Monoclinic PbWS2Se2 from first principles

PbWS2Se2 was built from SnMoS2Se2 (Cm; itself made from SnSSe by substitution) by replacing Mo by W, then replacing Sn by Pb.

How was it computed?
Structure relaxed by rVV10 in a DFT program.

Computing times, on virtual CPUs of a shared Intel Xeon (Granite Rapids) server
Method | k-points | One run
rVV10 | 11×7×11 | 4.4 min on 2 CPUs
r2SCAN | 11×7×11 | 2.8 min on 2 CPUs
One run is the wall time to compute the 6-atom cell from scratch, at fixed geometry with those k-points, plus any analysis of its bands, orbitals and charges, which differs between methods.

A machine-learned potential finds that this structure, once disturbed, distorts and gains at least 21 meV per atom. The density of states is a broadened average over interpolated bands, and can be 20% or more from the value at the Fermi level itself. The orbitals' densities at the program's own Fermi level add up to more than the rVV10 density of states. Two such values in three are over 10% too low, and some by half. The formation energy's elemental references include the S8 molecule. The geometry comes from the rVV10 functional, which tends to make lattice constants too large, by up to about 3%.

What does the calculation predict?
Property | rVV10
Formation energy (eV/atom) | −0.341
Volume per atom (Å³) | 25.48
Density of states at E_F (states/eV per atom) | 0.27

It has no band gap in rVV10, and the states at the Fermi level are mainly Se p and W d.

Where are the atoms?
The crystal is monoclinic (Cm). Its primitive cell in extended XYZ format, in Å:
6
Lattice="0 3.5409 0 -3.0641 0 6.6605 3.5885 -1.7704 6.293" pbc="T T T"
S -1.197 1.77 6.027
S 0.153 0 3.377
Se 0.64 0 9.182
Se 2.329 1.77 5.166
W -1.783 0 4.458
Pb 2.963 0 7.321